Crystal record: Zr5NbBC4 (C2/m)

This crystal was derived from Zr5NbC5 (C2/m) by replacing 20% of the C by B in an ordered pattern.

r2SCAN: meta-GGA DFT, gave the structure
HSE06: hybrid DFT, relaxed for itself
PBEsol: plane-wave DFT, relaxed for itself
MACE-MPA-0: machine-learned potential, relaxed for itself

Computing times, on virtual CPUs of a shared AMD EPYC server
Method | k-points | One run
r2SCAN | 8×8×5 | 1.9 min on 1 CPU
PBEsol | 8×8×5 | 69 s on 1 CPU
r2SCAN+SOC | 8×8×5 | 4.5 min on 4 CPUs
HSE06 | 8×8×5 | 83 s on 8 CPUs
HSE03 | 8×8×5 | 61 s on 8 CPUs
MACE-MPA-0 | n/a | under 1 s on 1 CPU
One run is the wall time to compute the 11-atom cell from scratch, at fixed geometry with those k-points, plus any analysis of its bands, orbitals and charges, which differs between methods.

The formation energy's elemental references include diamond-cubic C. HSE06 tends to make a metal's bands too wide and its moments too large, so a GGA is often nearer to measurement. The density of states is a broadened average over interpolated bands, and can be 20% or more from the value at the Fermi level itself.

The crystal is monoclinic (C2/m). Its primitive cell in POSCAR format:
Zr5NbBC4
1.0
-1.6568 -2.3449 -4.9954
-1.6568 2.3449 -4.9954
6.628 0 0.0054
B C Zr Nb
1 4 5 1
Direct
0.5 0.5 0.5
0.164 0.164 0.8305
0.836 0.836 0.1695
0.1649 0.1649 0.3336
0.8351 0.8351 0.6664
0 0 0
0.3219 0.3219 0.1671
0.6781 0.6781 0.8329
0.3257 0.3257 0.6572
0.6743 0.6743 0.3428
0 0 0.5

Method | Formation energy (eV/atom) | Volume per atom (Å³) | Bulk modulus (GPa) | Density of states within 0.4 eV of E_F (states/eV per atom)
r2SCAN | −0.869 | 14.11 | n/a | 0.31
HSE06 | −0.852 | 13.91 | n/a | 0.25
PBEsol | −0.778 | 13.74 | n/a | 0.33
MACE-MPA-0 | −0.734 | 14.20 | 218 | n/a

It has no band gap in r2SCAN, and the states at the Fermi level are mainly Zr d. It has none in HSE06 or HSE03 either.

At 0 K, MACE-MPA-0 finds no imaginary vibration at the zone centre. Its r2SCAN energy of mixing from Zr5NbC5 and Zr5NbB5 in the C2/m structure is −26 meV/atom.